Relaxed structures: Rb2TeBr6

In Rb2TeBr6, one Br atom in 24 (1-fold site) was replaced by S, Se or I. All runs used one cell of 36 atoms, in which the atoms and the lattice relaxed.

Rb2TeBr6 (I4/m), relaxed in r2SCAN (VASP):
{"group": "I4/m", "cell": {"a": 7.601, "c": 11.123}, "sites": [["Br", "4e", 0, 0, 0.2447], ["Br", "8h", 0.2145, 0.2851, 0.5], ["Rb", "4d", 0, 0.5, 0.25], ["Te", "2a", 0, 0, 0]]}

S substituting for Br (1-fold site) in Rb2TeBr6 (I4/m), 1 in 24, spin-polarized, relaxed in r2SCAN (VASP):
{"group": "I4", "cell": {"a": 10.718, "c": 22.111}, "sites": [["Br", "2a", 0, 0, 0.377], ["Br", "2a", 0, 0, 0.6227], ["Br", "2a", 0, 0, 0.8795], ["Br", "4b", 0, 0.5, 0.1269], ["Br", "4b", 0, 0.5, 0.3728], ["Br", "8c", 0.025, 0.7501, 0.9999], ["Br", "8c", 0.0265, 0.7483, 0.4998], ["Br", "8c", 0.0329, 0.2491, 0.75], ["Br", "8c", 0.0331, 0.2489, 0.2491], ["Rb", "8c", 0.2464, 0.753, 0.8756], ["Rb", "8c", 0.2466, 0.7522, 0.1242], ["S", "2a", 0, 0, 0.1154], ["Te", "2a", 0, 0, 0.0123], ["Te", "2a", 0, 0, 0.4998], ["Te", "4b", 0, 0.5, 0.2496]]}

S substituting for Br (1-fold site) in Rb2TeBr6 (I4/m), 1 in 24, spin-polarized, relaxed in PBEsol (VASP):
{"group": "I4", "cell": {"a": 10.517, "c": 21.97}, "sites": [["Br", "2a", 0, 0, 0.377], ["Br", "2a", 0, 0, 0.623], ["Br", "2a", 0, 0, 0.8784], ["Br", "4b", 0, 0.5, 0.1267], ["Br", "4b", 0, 0.5, 0.3732], ["Br", "8c", 0.0274, 0.7457, 0.9993], ["Br", "8c", 0.0296, 0.7451, 0.5001], ["Br", "8c", 0.0356, 0.2459, 0.7502], ["Br", "8c", 0.0358, 0.2455, 0.2493], ["Rb", "8c", 0.2439, 0.7542, 0.1242], ["Rb", "8c", 0.2455, 0.7544, 0.8755], ["S", "2a", 0, 0, 0.1164], ["Te", "2a", 0, 0, 0.0116], ["Te", "2a", 0, 0, 0.5001], ["Te", "4b", 0, 0.5, 0.2497]]}

Se substituting for Br (1-fold site) in Rb2TeBr6 (I4/m), 1 in 24, spin-polarized, relaxed in r2SCAN (VASP):
{"group": "I4", "cell": {"a": 10.724, "c": 22.198}, "sites": [["Br", "2a", 0, 0, 0.3773], ["Br", "2a", 0, 0, 0.6223], ["Br", "2a", 0, 0, 0.8794], ["Br", "4b", 0, 0.5, 0.1274], ["Br", "4b", 0, 0.5, 0.3725], ["Br", "8c", 0.0296, 0.7486, 0.4998], ["Br", "8c", 0.0297, 0.7505, 0.9987], ["Br", "8c", 0.0323, 0.2491, 0.75], ["Br", "8c", 0.033, 0.2491, 0.2498], ["Rb", "8c", 0.2467, 0.2476, 0.8749], ["Rb", "8c", 0.2486, 0.7503, 0.1245], ["Se", "2a", 0, 0, 0.1205], ["Te", "2a", 0, 0, 0.0107], ["Te", "2a", 0, 0, 0.4996], ["Te", "4b", 0, 0.5, 0.2498]]}

Se substituting for Br (1-fold site) in Rb2TeBr6 (I4/m), 1 in 24, spin-polarized, relaxed in PBEsol (VASP):
{"group": "I4", "cell": {"a": 10.569, "c": 21.843}, "sites": [["Br", "2a", 0, 0, 0.3758], ["Br", "2a", 0, 0, 0.6234], ["Br", "2a", 0, 0, 0.8776], ["Br", "4b", 0, 0.5, 0.126], ["Br", "4b", 0, 0.5, 0.3737], ["Br", "8c", 0.0282, 0.7468, 0.9995], ["Br", "8c", 0.0298, 0.7461, 0.4995], ["Br", "8c", 0.0314, 0.2466, 0.7504], ["Br", "8c", 0.0323, 0.2464, 0.2487], ["Rb", "8c", 0.2452, 0.7541, 0.8753], ["Rb", "8c", 0.2478, 0.7505, 0.1243], ["Se", "2a", 0, 0, 0.1238], ["Te", "2a", 0, 0, 0.0103], ["Te", "2a", 0, 0, 0.4994], ["Te", "4b", 0, 0.5, 0.2497]]}

I substituting for Br (1-fold site) in Rb2TeBr6 (I4/m), 1 in 24, relaxed in r2SCAN (VASP):
{"group": "I4", "cell": {"a": 10.774, "c": 22.429}, "sites": [["Br", "2a", 0, 0, 0.3786], ["Br", "2a", 0, 0, 0.6217], ["Br", "2a", 0, 0, 0.8755], ["Br", "4b", 0, 0.5, 0.1288], ["Br", "4b", 0, 0.5, 0.3719], ["Br", "8c", 0.0335, 0.75, 0.4999], ["Br", "8c", 0.0363, 0.7502, 0.9978], ["Br", "8c", 0.0396, 0.2508, 0.75], ["Br", "8c", 0.0413, 0.2515, 0.2518], ["I", "2a", 0, 0, 0.1276], ["Rb", "8c", 0.2449, 0.755, 0.6241], ["Rb", "8c", 0.2469, 0.2505, 0.8756], ["Te", "2a", 0, 0, 0.4994], ["Te", "2a", 0, 0, 0.9978], ["Te", "4b", 0, 0.5, 0.2507]]}

I substituting for Br (1-fold site) in Rb2TeBr6 (I4/m), 1 in 24, relaxed in PBEsol (VASP):
{"group": "I4", "cell": {"a": 10.608, "c": 22.173}, "sites": [["Br", "2a", 0, 0, 0.3776], ["Br", "2a", 0, 0, 0.6224], ["Br", "2a", 0, 0, 0.875], ["Br", "4b", 0, 0.5, 0.1279], ["Br", "4b", 0, 0.5, 0.3727], ["Br", "8c", 0.0364, 0.7474, 0.4998], ["Br", "8c", 0.0395, 0.7476, 0.9983], ["Br", "8c", 0.0399, 0.2479, 0.75], ["Br", "8c", 0.0417, 0.2485, 0.2514], ["I", "2a", 0, 0, 0.1288], ["Rb", "8c", 0.2451, 0.7547, 0.6244], ["Rb", "8c", 0.2473, 0.2503, 0.8752], ["Te", "2a", 0, 0, 0.4994], ["Te", "2a", 0, 0, 0.9981], ["Te", "4b", 0, 0.5, 0.2506]]}
